YAgHfS4 (Imma)

The starting structure is a calculated one from the Alexandria database (agm005062634).

The geometry is from r2SCAN (our DFT code, 500 eV cutoff) under symmetry constraints. Values from PBEsol (our DFT code) and the machine-learned potential PET-OMat-S follow a separate relaxation.

Computing times, on virtual CPUs of a shared AMD EPYC server
Method | k-points | One run
r2SCAN (our DFT code) | 5×5×5 | 1.7 min on 1 CPU
r2SCAN (VASP) | 5×5×5 | not given
PBEsol (our DFT code) | 5×5×5 | 67 s on 1 CPU
r2SCAN+D3(BJ)-ATM (our DFT code) | 5×5×5 | 48 s on 2 CPUs
mBEEF (VASP) | 5×5×5 | not given
HISS (our DFT code) | 2×2×2 | 65 s on 1 CPU
HSE06 (our DFT code) | 2×2×2 | 50 s on 1 CPU
PET-OMat-S | n/a | under 1 s on 1 CPU
One run is the wall time to compute the 14-atom cell from scratch, at fixed geometry with those k-points, plus any analysis of its bands, orbitals and charges, which differs between methods. Semilocal runs correct the energies, forces and stresses of HISS (our DFT code) and HSE06 (our DFT code) for a coarse k-mesh, and a single run's time leaves them out.

The formation energy's elemental references include the S8 molecule.

The crystal is orthorhombic (Imma). Its primitive cell in extended XYZ format, in Å:
14
Lattice="-3.7788 3.9436 5.5031 3.7788 -3.9436 5.5031 3.7788 3.9436 -5.5031" pbc="T T T"
S 0 4.16 2.74
S 3.779 -0.217 2.763
S 3.779 3.727 -2.763
S 0 0.217 8.266
S 1.844 5.915 0.219
S 1.934 -1.972 5.284
S 1.934 1.972 5.722
S 1.844 1.972 -0.219
Y 0 3.944 0
Y 0 0 0
Ag 3.779 1.972 1.421
Ag 0 1.972 4.082
Hf 1.889 -1.972 2.752
Hf 1.889 1.972 -2.752

Y has 6 S at 2.71 to 2.75 Å; Hf has 6 S at 2.53 to 2.58 Å; Ag has 4 S at 2.54 to 2.57 Å.

At 0 K, PBEsol finds no imaginary vibration at the zone centre.

Property | Method and value
Formation energy (eV/atom) | r2SCAN gives −1.709, PBEsol gives −1.485, PET-OMat-S gives −1.468
Bulk modulus (GPa) | PBEsol gives 72, PET-OMat-S gives 63
Shear modulus (GPa) | PBEsol gives 25, PET-OMat-S gives 23